Crystal record: MoMnGe (P-62m)

MoMnGe was modelled from TaMnGe (P-62m) by replacing Ta by Mo.

Method
PBEsol: plane-wave DFT (VASP), gave the structure
PET-OMat-S: machine-learned potential, relaxed for itself
r2SCAN: meta-GGA DFT (GPAW), at the PBEsol geometry
mBEEF: meta-GGA DFT (VASP), at the PBEsol geometry

Computing times, on virtual CPUs of a shared AMD EPYC server
Method | k-points | One run
PBEsol (VASP) | 6×6×9 | not given
r2SCAN (GPAW) | 6×6×9 | 4.9 min on 8 CPUs
mBEEF (VASP) | 6×6×9 | not given
PET-OMat-S | n/a | under 1 s on 1 CPU
PBEsol+DMFT (w2dynamics) | 12×8×8 | not given
One run is the wall time to compute the 9-atom cell from scratch, at fixed geometry with those k-points, plus any analysis of its bands, orbitals and charges, which differs between methods. DMFT's k-points and times are for primitive cells, which can have fewer atoms, and one run covers its bands and all the iterations of its loop.

The formation energy's elemental references include antiferromagnetic fcc Mn. mBEEF is a meta-GGA that was fitted to molecules, solids and adsorption together. The density of states is a broadened average over interpolated bands, and can be 20% or more from the value at the Fermi level itself. The spins were started parallel, and another order may lie lower.

Structure
data_MoMnGe
_symmetry_space_group_name_H-M 'P-62m'
_symmetry_Int_Tables_number 189
_cell_length_a 6.48
_cell_length_b 6.48
_cell_length_c 3.339
_cell_angle_alpha 90
_cell_angle_beta 90
_cell_angle_gamma 120
loop_
_atom_site_label
_atom_site_fract_x
_atom_site_fract_y
_atom_site_fract_z
Mn1 0 0.2573 0.5
Ge1 0 0 0
Ge2 0.3333 0.6667 0.5
Mo1 0 0.5976 0

Properties
Formation energy (eV/atom): PBEsol gives −0.089, PET-OMat-S gives −0.062
Spin moment per atom (μB): PBEsol gives 0.50, r2SCAN gives 1.06, mBEEF gives 1.09
Volume per atom (Å³): PBEsol gives 13.49, PET-OMat-S gives 14.12
Bulk modulus (GPa): PET-OMat-S gives 97
Density of states at E_F (states/eV per atom): PBEsol gives 0.68, r2SCAN gives 0.92, mBEEF gives 0.89

It has no band gap in PBEsol, and the states at the Fermi level are mainly Mn d and Mo d. Dynamical mean-field theory (PBEsol+DMFT in w2dynamics; U = 6 eV and J = 0.76 eV on Mn d; U = 3.2 eV and J = 0.53 eV on Mo d) describes the paramagnet at 600 K. Such results depend on U and J. The paramagnet is a bad metal, in which d electrons of Mn scatter too strongly to form quasiparticles, so it has no mass enhancement. It has unscreened d moments of up to 2.0 μB.

Stability
At 0 K, PET-OMat-S finds no imaginary vibration in a supercell of 72 atoms.